Relaxed structures: Ni6HfGe4

In Ni6HfGe4, one Ni atom in 18 (11-fold site) was replaced by Fe, Cu or Au. All runs used one cell of 33 atoms, in which the atoms and the lattice relaxed.

Ni6HfGe4 (P-6m2), relaxed in r2SCAN+rVV10:
{"group": "P-6m2", "cell": {"a": 6.724, "c": 3.606}, "sites": [["Ge", "1c", "1/3", "2/3", 0], ["Ge", "3k", 0.3769, 0.1885, 0.5], ["Hf", "1a", 0, 0, 0], ["Ni", "3j", 0.5358, 0.0715, 0], ["Ni", "3k", 0.2016, 0.4033, 0.5]]}

Ni6HfGe4 (P-6m2), relaxed in HSE12s:
{"group": "P-6m2", "cell": {"a": 6.761, "c": 3.557}, "sites": [["Ge", "1c", "1/3", "2/3", 0], ["Ge", "3k", 0.3781, 0.1891, 0.5], ["Hf", "1a", 0, 0, 0], ["Ni", "3j", 0.5356, 0.0711, 0], ["Ni", "3k", 0.2004, 0.4007, 0.5]]}

Fe substituting for Ni (11-fold site) in Ni6HfGe4 (P-6m2), 1 in 18, relaxed in r2SCAN:
33
Lattice="-3.3671 -5.832 3.6162 6.7463 -0.0074 3.6154 -3.3796 5.8387 3.6154" pbc="T T T"
Hf -3.335 -5.801 3.629
Fe -1.318 -3.127 3.616
Ge -3.349 -1.955 3.616
Ge 3.361 -1.938 3.61
Hf -0.011 -0.043 3.603
Ni 3.368 0.42 3.615
Ni -2.059 2.711 3.616
Ni 2.034 2.713 3.637
Ge -0.021 3.896 3.621
Ge -1.443 -4.702 5.415
Ge 1.488 -4.745 5.435
Ni -3.379 -3.474 5.44
Ni 3.376 -3.477 5.406
Ge -0.017 -2.23 5.408
Ni -4.709 -1.153 5.406
Ni -2.048 -1.179 5.442
Ni 2.023 -1.185 5.442
Ni 4.698 -1.176 5.407
Ge -4.824 1.136 5.439
Ge -1.894 1.09 5.413
Ge 1.898 1.091 5.415
Ge 4.835 1.096 5.423
Ni -0.002 2.358 5.422
Ge -3.396 3.606 5.432
Ge 3.37 3.642 5.432
Ni -1.363 4.674 5.423
Ni 1.323 4.654 5.425
Ni 1.316 -3.121 7.234
Hf 0.026 -0.016 7.231
Ni -3.327 0.413 7.231
Ni 3.36 0.419 7.229
Ni -2.022 2.674 7.231
Ni 2.034 2.713 7.209

Fe substituting for Ni (11-fold site) in Ni6HfGe4 (P-6m2), 1 in 18, relaxed in PBEsol:
33
Lattice="-3.3549 -5.8109 3.6055 6.7221 -0.0073 3.6052 -3.3674 5.8179 3.6052" pbc="T T T"
Hf -3.326 -5.785 3.617
Fe -1.312 -3.117 3.605
Ge -3.336 -1.948 3.605
Ge 3.35 -1.929 3.6
Hf -0.008 -0.038 3.593
Ni 3.355 0.42 3.606
Ni -2.054 2.702 3.605
Ni 2.027 2.703 3.624
Ge -0.022 3.882 3.611
Ge -1.435 -4.685 5.397
Ge 1.479 -4.724 5.421
Ni -3.366 -3.46 5.425
Ni 3.365 -3.463 5.389
Ge -0.015 -2.223 5.391
Ni -4.69 -1.152 5.389
Ni -2.041 -1.176 5.427
Ni 2.02 -1.18 5.427
Ni 4.681 -1.173 5.391
Ge -4.805 1.132 5.425
Ge -1.891 1.088 5.395
Ge 1.895 1.091 5.401
Ge 4.815 1.093 5.408
Ni -0.003 2.352 5.407
Ge -3.383 3.592 5.419
Ge 3.357 3.624 5.415
Ni 1.317 4.637 5.408
Ni -1.355 4.656 5.408
Ni 1.312 -3.108 7.213
Hf 0.024 -0.014 7.211
Ni -3.315 0.412 7.211
Ni 3.347 0.417 7.208
Ni -2.014 2.665 7.211
Ni 2.027 2.703 7.192

Fe substituting for Ni (11-fold site) in Ni6HfGe4 (P-6m2), 1 in 18, relaxed in r2SCAN+rVV10:
33
Lattice="-3.3559 -5.8126 3.6064 6.723 -0.007 3.6056 -3.3675 5.8188 3.6056" pbc="T T T"
Hf -3.325 -5.782 3.619
Fe -1.314 -3.117 3.606
Ge -3.338 -1.948 3.606
Ge 3.35 -1.931 3.6
Hf -0.011 -0.042 3.593
Ni 3.357 0.419 3.606
Ni -2.052 2.702 3.606
Ni 2.027 2.704 3.627
Ge -0.021 3.883 3.611
Ge -1.437 -4.686 5.401
Ge 1.481 -4.727 5.42
Ni -3.368 -3.461 5.426
Ni 3.364 -3.464 5.391
Ge -0.017 -2.223 5.394
Ni -4.692 -1.151 5.391
Ni -2.042 -1.175 5.427
Ni 2.018 -1.181 5.426
Ni 4.681 -1.173 5.392
Ge -4.806 1.132 5.424
Ge -1.889 1.087 5.398
Ge 1.893 1.089 5.401
Ge 4.818 1.093 5.408
Ni -0.002 2.351 5.407
Ge -3.384 3.593 5.417
Ge 3.359 3.628 5.416
Ni 1.318 4.638 5.41
Ni -1.356 4.657 5.408
Ni 1.312 -3.11 7.214
Hf 0.025 -0.015 7.212
Ni -3.316 0.411 7.212
Ni 3.349 0.417 7.209
Ni -2.015 2.665 7.212
Ni 2.027 2.704 7.19

Fe substituting for Ni (11-fold site) in Ni6HfGe4 (P-6m2), 1 in 18, relaxed in HSE06:
33
Lattice="-3.3789 -5.8523 3.5883 6.7545 -0.0005 3.5845 -3.3776 5.8493 3.5845" pbc="T T T"
Hf -3.35 -5.818 3.598
Fe -1.321 -3.14 3.587
Ge -3.356 -1.965 3.587
Ge 3.362 -1.943 3.583
Hf -0.016 -0.043 3.576
Ni 3.378 0.414 3.585
Ni -2.048 2.716 3.585
Ni 2.036 2.721 3.608
Ge -0.014 3.908 3.588
Ge 1.475 -4.755 5.39
Ge -1.446 -4.717 5.379
Ni -3.389 -3.496 5.388
Ni 3.371 -3.491 5.365
Ge -0.021 -2.242 5.369
Ni -4.724 -1.156 5.364
Ni -2.048 -1.178 5.393
Ni 2.014 -1.184 5.395
Ni 4.708 -1.17 5.37
Ge -4.826 1.135 5.389
Ge -1.902 1.095 5.368
Ge 1.905 1.092 5.37
Ge 4.835 1.107 5.377
Ni 0 2.354 5.373
Ge -3.395 3.606 5.38
Ge 3.383 3.652 5.385
Ni -1.365 4.687 5.377
Ni 1.337 4.67 5.381
Ni 2.038 2.724 7.146
Ni 1.319 -3.136 7.173
Hf 0.021 -0.015 7.171
Ni -3.337 0.412 7.171
Ni 3.372 0.421 7.17
Ni -2.028 2.679 7.172

Fe substituting for Ni (11-fold site) in Ni6HfGe4 (P-6m2), 1 in 18, relaxed in HSE12s:
33
Lattice="-3.3791 -5.8528 3.564 6.7545 -0.0009 3.5591 -3.3781 5.8491 3.5591" pbc="T T T"
Hf -3.359 -5.833 3.57
Fe -1.313 -3.145 3.562
Ge 3.372 -1.947 3.561
Hf -0.008 -0.029 3.555
Ni 3.382 0.412 3.563
Ni -2.045 2.713 3.556
Ni 2.039 2.713 3.576
Ge -0.006 3.901 3.559
Ge -1.449 -4.732 5.349
Ni -3.389 -3.502 5.336
Ni 3.37 -3.495 5.342
Ge -0.017 -2.236 5.342
Ni -4.732 -1.159 5.343
Ni -2.046 -1.176 5.342
Ni 2.012 -1.178 5.341
Ni 4.713 -1.169 5.348
Ge -4.83 1.127 5.342
Ge -1.909 1.102 5.333
Ge 1.911 1.095 5.337
Ge 4.832 1.108 5.339
Ni 0.002 2.346 5.338
Ge -3.384 3.616 5.335
Ge 3.382 3.644 5.342
Ni -1.356 4.68 5.339
Ni 1.345 4.671 5.341
Ge 1.466 -4.753 5.351
Ni 1.317 -3.139 7.121
Ge 3.368 -1.949 7.122
Hf 0.006 -0.007 7.122
Ni -3.345 0.413 7.119
Ni 3.373 0.423 7.122
Ni -2.034 2.684 7.124
Ni 2.045 2.724 7.103

Cu substituting for Ni (11-fold site) in Ni6HfGe4 (P-6m2), 1 in 18, relaxed in r2SCAN:
33
Lattice="-3.3859 -5.8645 3.6317 6.742 0.0159 3.6296 -3.3573 5.8467 3.6296" pbc="T T T"
Cu -1.337 -3.138 3.631
Ni 1.278 -3.109 3.631
Hf -0.008 -0.011 3.649
Ni -3.344 0.415 3.618
Ni 3.389 0.417 3.641
Ni -2.024 2.702 3.619
Ge 1.432 -4.738 5.44
Ni -3.367 -3.499 5.432
Ni -2.041 -1.184 5.432
Ni 2.048 -1.164 5.422
Ge -4.846 1.052 5.397
Ge 1.91 1.109 5.446
Ge 4.859 1.102 5.445
Ni -0.001 2.355 5.444
Ge -3.335 3.674 5.4
Ge 3.379 3.653 5.443
Ni -1.293 4.654 5.445
Ni 1.345 4.685 5.445
Ge -1.494 -4.799 5.492
Ni 3.361 -3.49 5.46
Ge 0.022 -2.179 5.494
Ni -4.712 -1.21 5.47
Ni 4.702 -1.184 5.459
Ge -1.924 1.111 5.452
Ni 1.325 -3.16 7.274
Ni -1.319 -3.145 7.26
Ge -3.361 -1.961 7.258
Ge 3.316 -1.916 7.261
Hf -0.036 0.019 7.261
Ni -3.412 0.429 7.26
Ni 2.063 2.712 7.262
Ge 0.016 3.888 7.264
Hf 0.004 0.01 10.872

Cu substituting for Ni (11-fold site) in Ni6HfGe4 (P-6m2), 1 in 18, relaxed in PBEsol:
33
Lattice="-3.3704 -5.8378 3.6233 6.7151 0.0137 3.6213 -3.3457 5.8222 3.6213" pbc="T T T"
Cu -1.334 -3.122 3.623
Ni 1.273 -3.097 3.623
Hf -0.006 -0.008 3.64
Ni -3.331 0.416 3.61
Ni 3.376 0.413 3.632
Ni -2.016 2.692 3.612
Ge 1.426 -4.718 5.426
Ni -3.353 -3.478 5.42
Ni 3.347 -3.472 5.45
Ni -2.036 -1.179 5.417
Ni 2.04 -1.163 5.408
Ni 4.68 -1.182 5.447
Ge -4.823 1.056 5.386
Ge -1.917 1.108 5.441
Ge 1.908 1.105 5.434
Ge 4.836 1.098 5.432
Ni 0.001 2.348 5.429
Ge 3.366 3.631 5.43
Ge -3.325 3.652 5.389
Ni -1.288 4.634 5.432
Ni 1.336 4.66 5.435
Ge -1.481 -4.771 5.478
Ge 0.018 -2.176 5.48
Ni -4.689 -1.201 5.458
Ni -1.313 -3.132 7.244
Ge -3.345 -1.949 7.241
Ge 3.301 -1.908 7.244
Hf -0.031 0.016 7.244
Ni -3.398 0.43 7.244
Ni 2.055 2.701 7.244
Ge 0.014 3.869 7.246
Ni 1.318 -3.148 7.256
Hf 0.003 0.007 10.848

Cu substituting for Ni (11-fold site) in Ni6HfGe4 (P-6m2), 1 in 18, relaxed in r2SCAN+rVV10:
33
Lattice="-3.374 -5.8439 3.6212 6.7191 0.0154 3.6191 -3.3462 5.8266 3.6191" pbc="T T T"
Cu -1.333 -3.127 3.62
Ni 1.274 -3.099 3.621
Hf -0.008 -0.01 3.638
Ni -3.333 0.413 3.608
Ni 3.378 0.414 3.63
Ni -2.016 2.693 3.609
Ge 1.427 -4.722 5.424
Ni -3.356 -3.485 5.417
Ni 3.349 -3.476 5.445
Ni -2.035 -1.18 5.415
Ni 2.041 -1.161 5.406
Ni 4.685 -1.181 5.443
Ge -4.828 1.051 5.382
Ge -1.918 1.107 5.436
Ge 1.905 1.106 5.431
Ge 4.841 1.099 5.429
Ni 0 2.348 5.428
Ge 3.368 3.639 5.428
Ge -3.324 3.659 5.385
Ni -1.289 4.638 5.429
Ni 1.339 4.668 5.43
Ge -1.487 -4.78 5.475
Ge 0.02 -2.174 5.478
Ni -4.695 -1.205 5.454
Ni -1.315 -3.134 7.239
Ge -3.349 -1.953 7.237
Ge 3.305 -1.91 7.24
Hf -0.034 0.018 7.24
Ni -3.4 0.428 7.239
Ni 2.055 2.703 7.24
Ge 0.015 3.874 7.243
Ni 1.32 -3.149 7.252
Hf 0.003 0.009 10.841

Cu substituting for Ni (11-fold site) in Ni6HfGe4 (P-6m2), 1 in 18, relaxed in HSE06:
33
Lattice="-3.3903 -5.8722 3.6136 6.7475 0.0178 3.6114 -3.3583 5.8524 3.6114" pbc="T T T"
Cu -1.343 -3.14 3.613
Ni 1.276 -3.114 3.612
Hf -0.009 -0.016 3.631
Ni -3.346 0.413 3.596
Ni 3.395 0.416 3.624
Ni -2.022 2.703 3.6
Ge 1.428 -4.741 5.414
Ni -3.368 -3.51 5.405
Ni 3.361 -3.498 5.434
Ni -4.724 -1.209 5.446
Ni -2.039 -1.183 5.403
Ni 2.042 -1.159 5.391
Ni 4.713 -1.183 5.433
Ge -4.846 1.049 5.361
Ge -1.929 1.113 5.423
Ge 1.916 1.113 5.418
Ge 4.865 1.104 5.418
Ni -0.001 2.35 5.417
Ge -3.331 3.675 5.363
Ge 3.383 3.654 5.417
Ni -1.296 4.661 5.418
Ni 1.353 4.695 5.418
Ge -1.492 -4.807 5.474
Ge 0.025 -2.183 5.476
Ni 1.326 -3.164 7.241
Ni -1.324 -3.146 7.227
Ge -3.365 -1.962 7.22
Ge 3.307 -1.911 7.224
Hf -0.037 0.02 7.224
Ni -3.414 0.431 7.225
Ni 2.061 2.717 7.221
Ge 0.016 3.892 7.229
Hf 0.008 0.013 10.818

Cu substituting for Ni (11-fold site) in Ni6HfGe4 (P-6m2), 1 in 18, relaxed in HSE12s:
33
Lattice="-3.3855 -5.8639 3.5957 6.7387 0.0168 3.5927 -3.3548 5.8443 3.5927" pbc="T T T"
Cu -1.342 -3.135 3.595
Ni 1.269 -3.113 3.595
Hf -0.011 -0.02 3.611
Ni -3.344 0.417 3.575
Ni 3.392 0.418 3.608
Ni -2.021 2.696 3.579
Ge -4.834 1.048 5.33
Ge -3.324 3.665 5.33
Ge 1.424 -4.734 5.387
Ni -3.361 -3.507 5.376
Ni 3.359 -3.495 5.41
Ni -4.722 -1.207 5.424
Ni -2.035 -1.181 5.373
Ni 2.037 -1.156 5.359
Ni 4.709 -1.184 5.406
Ge -1.929 1.113 5.395
Ge 1.914 1.113 5.389
Ge 4.859 1.101 5.39
Ni -0.002 2.345 5.387
Ge 3.376 3.646 5.39
Ni -1.294 4.654 5.39
Ni 1.352 4.689 5.392
Ge -1.483 -4.802 5.452
Ge 0.028 -2.186 5.452
Ni 1.32 -3.161 7.207
Ni -1.32 -3.142 7.193
Ge -3.358 -1.958 7.183
Ge 3.293 -1.904 7.187
Hf -0.037 0.019 7.187
Ni -3.41 0.437 7.188
Ni 2.059 2.711 7.182
Ge 0.015 3.884 7.192
Hf 0.009 0.016 10.764

Au substituting for Ni (11-fold site) in Ni6HfGe4 (P-6m2), 1 in 18, relaxed in r2SCAN:
33
Lattice="-3.417 -5.9184 3.6495 6.7691 0.0343 3.6444 -3.3548 5.8794 3.6444" pbc="T T T"
Au -1.347 -3.169 3.648
Ni -3.335 0.422 3.626
Ni -2.014 2.702 3.633
Ge 0.049 3.912 3.647
Hf -0.038 -0.011 3.683
Ni 3.421 0.426 3.658
Ni 2.095 2.743 3.657
Ni 2.055 -1.147 5.401
Ge -4.883 1.001 5.362
Ge -3.312 3.735 5.361
Ge 1.41 -4.772 5.461
Ni -3.413 -3.543 5.473
Ni 3.338 -3.512 5.47
Ni -4.752 -1.247 5.539
Ni -2.062 -1.175 5.47
Ni 4.713 -1.158 5.467
Ge -1.935 1.124 5.479
Ge 1.922 1.123 5.467
Ge 4.885 1.121 5.467
Ni 0.005 2.363 5.465
Ge 3.401 3.686 5.468
Ni -1.267 4.673 5.467
Ni 1.369 4.727 5.47
Ge -1.539 -4.885 5.579
Ge 0.043 -2.158 5.578
Hf 3.342 -5.847 7.257
Ni 1.318 -3.208 7.314
Ge 3.229 -1.869 7.292
Hf -0.07 0.036 7.292
Ni -3.382 0.365 7.296
Ni -2.01 2.74 7.288
Ni 2.085 2.726 7.278
Ge 0.05 3.913 7.288

Au substituting for Ni (11-fold site) in Ni6HfGe4 (P-6m2), 1 in 18, relaxed in PBEsol:
33
Lattice="-3.4018 -5.8921 3.6402 6.7404 0.0332 3.6348 -3.3414 5.854 3.6348" pbc="T T T"
Au -1.346 -3.152 3.638
Ni 1.333 -3.122 3.634
Ni -3.319 0.424 3.617
Ni 3.409 0.422 3.648
Ni -2.003 2.689 3.624
Ni 2.085 2.729 3.648
Ge 0.05 3.896 3.639
Hf -0.036 -0.013 3.672
Ge -4.857 1.006 5.348
Ge -3.301 3.71 5.346
Ge 1.404 -4.751 5.443
Ni 2.045 -1.146 5.381
Ni -3.397 -3.52 5.456
Ni 3.323 -3.491 5.459
Ni -4.73 -1.238 5.53
Ni -2.059 -1.173 5.453
Ni 4.688 -1.158 5.455
Ge -1.927 1.12 5.468
Ge 1.92 1.119 5.452
Ge 4.863 1.116 5.453
Ni 0.006 2.355 5.451
Ge 3.389 3.663 5.455
Ni -1.261 4.652 5.453
Ni 1.362 4.703 5.455
Ge -1.526 -4.857 5.565
Ge 0.038 -2.157 5.564
Hf 3.33 -5.823 7.24
Ni 1.311 -3.198 7.295
Ge 3.209 -1.857 7.273
Hf -0.059 0.03 7.273
Ni -3.374 0.367 7.277
Ni 2.077 2.715 7.258
Ge 0.049 3.895 7.268

Au substituting for Ni (11-fold site) in Ni6HfGe4 (P-6m2), 1 in 18, relaxed in r2SCAN+rVV10:
33
Lattice="-3.405 -5.8977 3.6389 6.7452 0.0343 3.6338 -3.3429 5.8587 3.6338" pbc="T T T"
Au -1.344 -3.157 3.637
Ni -3.323 0.421 3.615
Ni 3.41 0.423 3.647
Ni -2.006 2.693 3.623
Ni 2.087 2.733 3.646
Ge 0.049 3.899 3.636
Hf -0.038 -0.012 3.672
Ge -4.863 0.999 5.347
Ge -3.3 3.72 5.346
Ge 1.405 -4.755 5.444
Ni 2.047 -1.143 5.384
Ni 0.005 2.356 5.449
Ni -3.401 -3.528 5.456
Ni 3.326 -3.498 5.456
Ni -4.735 -1.242 5.524
Ni -2.057 -1.172 5.453
Ni 4.694 -1.156 5.452
Ge -1.929 1.12 5.464
Ge 1.917 1.12 5.451
Ge 4.867 1.117 5.452
Ge 3.39 3.671 5.453
Ni -1.261 4.656 5.452
Ni 1.364 4.709 5.454
Ge -1.532 -4.867 5.563
Ge 0.042 -2.153 5.561
Hf 3.331 -5.826 7.236
Ni 1.314 -3.198 7.293
Ge 3.216 -1.861 7.271
Hf -0.066 0.034 7.271
Ni -3.372 0.364 7.275
Ni -2.005 2.732 7.267
Ni 2.078 2.717 7.257
Ge 0.05 3.899 7.267

Au substituting for Ni (11-fold site) in Ni6HfGe4 (P-6m2), 1 in 18, relaxed in HSE06:
33
Lattice="-3.4152 -5.9152 3.6309 6.7726 0.0313 3.6277 -3.3592 5.8809 3.6277" pbc="T T T"
Au -1.351 -3.164 3.63
Ni 1.338 -3.135 3.624
Ni -3.345 0.423 3.607
Ni 3.425 0.425 3.64
Ni -2.016 2.702 3.617
Ni 2.088 2.747 3.646
Ge 0.044 3.919 3.629
Hf -0.036 -0.02 3.662
Ge -4.876 1.01 5.335
Ge -3.315 3.727 5.33
Ge 1.416 -4.772 5.431
Ni -3.408 -3.547 5.449
Ni 3.344 -3.518 5.445
Ni -2.056 -1.172 5.443
Ni 4.724 -1.16 5.438
Ni 2.048 -1.144 5.379
Ge 1.926 1.126 5.438
Ge 4.888 1.119 5.442
Ni 0.005 2.359 5.437
Ge 3.401 3.68 5.446
Ni -1.278 4.678 5.442
Ni 1.373 4.728 5.447
Ni -4.76 -1.237 5.508
Ge -1.934 1.124 5.456
Ge -1.528 -4.878 5.558
Ge 0.044 -2.167 5.553
Hf 3.356 -5.844 7.226
Ni 2.078 2.729 7.238
Ni 1.318 -3.2 7.28
Ge 3.232 -1.868 7.258
Hf -0.05 0.026 7.258
Ni -3.391 0.374 7.264
Ge 0.041 3.914 7.255

Au substituting for Ni (11-fold site) in Ni6HfGe4 (P-6m2), 1 in 18, relaxed in HSE12s:
33
Lattice="-3.4099 -5.9061 3.6132 6.763 0.0303 3.6093 -3.3553 5.8721 3.6093" pbc="T T T"
Au -1.351 -3.158 3.612
Ni 1.331 -3.13 3.605
Hf -0.037 -0.024 3.642
Ni -3.344 0.428 3.588
Ni 3.422 0.428 3.621
Ni -2.016 2.694 3.599
Ni 2.087 2.741 3.63
Ni 2.043 -1.141 5.346
Ge -4.865 1.009 5.306
Ge -3.308 3.717 5.298
Ge 1.413 -4.764 5.402
Ni -3.402 -3.543 5.423
Ni 3.34 -3.515 5.419
Ni -2.052 -1.17 5.414
Ni 4.72 -1.159 5.41
Ge -1.934 1.123 5.431
Ge 1.926 1.126 5.409
Ge 4.881 1.116 5.415
Ni 0.005 2.352 5.408
Ge 3.395 3.67 5.42
Ni -1.277 4.671 5.415
Ni 1.373 4.721 5.422
Ge -1.521 -4.871 5.535
Ge 0.046 -2.169 5.527
Ni -4.756 -1.234 5.487
Hf 3.354 -5.833 7.191
Ni 1.31 -3.195 7.245
Ge -3.364 -1.993 7.225
Ge 3.22 -1.862 7.221
Hf -0.046 0.023 7.221
Ni -3.39 0.377 7.228
Ni 2.077 2.724 7.199
Ge 0.041 3.905 7.217
